Crystal record: VMoC (I-4m2)

The starting structure is that of Mo2N (I4_1/amd), with half of the Mo replaced by V and N replaced by C in one ordered arrangement.

How was it computed?
Structure relaxed by PBEsol in a DFT program. Relaxed separately: the machine-learned potential PET-OMAD-S.

Computing times, on virtual CPUs of a shared Intel Xeon (Granite Rapids) server
Method | k-points | One run
PBEsol | 12×12×12 | 1.8 min on 2 CPUs
r2SCAN | 12×12×12 | 2.6 min on 2 CPUs
PET-OMAD-S | n/a | under 1 s on 1 CPU
One run is the wall time to compute the 6-atom cell from scratch, at fixed geometry with those k-points, plus any analysis of its bands, orbitals and charges, which differs between methods.

The density of states is a broadened average over interpolated bands, and can be 20% or more from the value at the Fermi level itself. The formation energy's elemental references include diamond-cubic C.

Where are the atoms?
{"space_group": "I-4m2 (No. 119)", "abc_angstrom": [4.155, 4.155, 8.065], "angles": [90, 90, 90], "sites": [["C", "2d", 0.5, 0, 0.25], ["C", "2b", 0, 0, 0.5], ["V", "4e", 0, 0, 0.2528], ["Mo", "4f", 0.5, 0, 0.0027]]}

What does the calculation predict?
Formation energy (eV/atom): PBEsol gives −0.260, PET-OMAD-S gives −0.257
Volume per atom (Å³): PBEsol gives 11.60, PET-OMAD-S gives 11.59
Bulk modulus (GPa): PBEsol gives 231, PET-OMAD-S gives 195
Density of states at E_F (states/eV per atom): PBEsol gives 0.70
Shear modulus (GPa): PBEsol gives 132, PET-OMAD-S gives 80
Highest phonon at Γ (cm⁻¹): PBEsol gives 800, PET-OMAD-S gives 781

It has no band gap in PBEsol, and the states at the Fermi level are mainly V d and Mo d.

What is known of its stability?
At 0 K, PBEsol finds no imaginary vibration at the zone centre.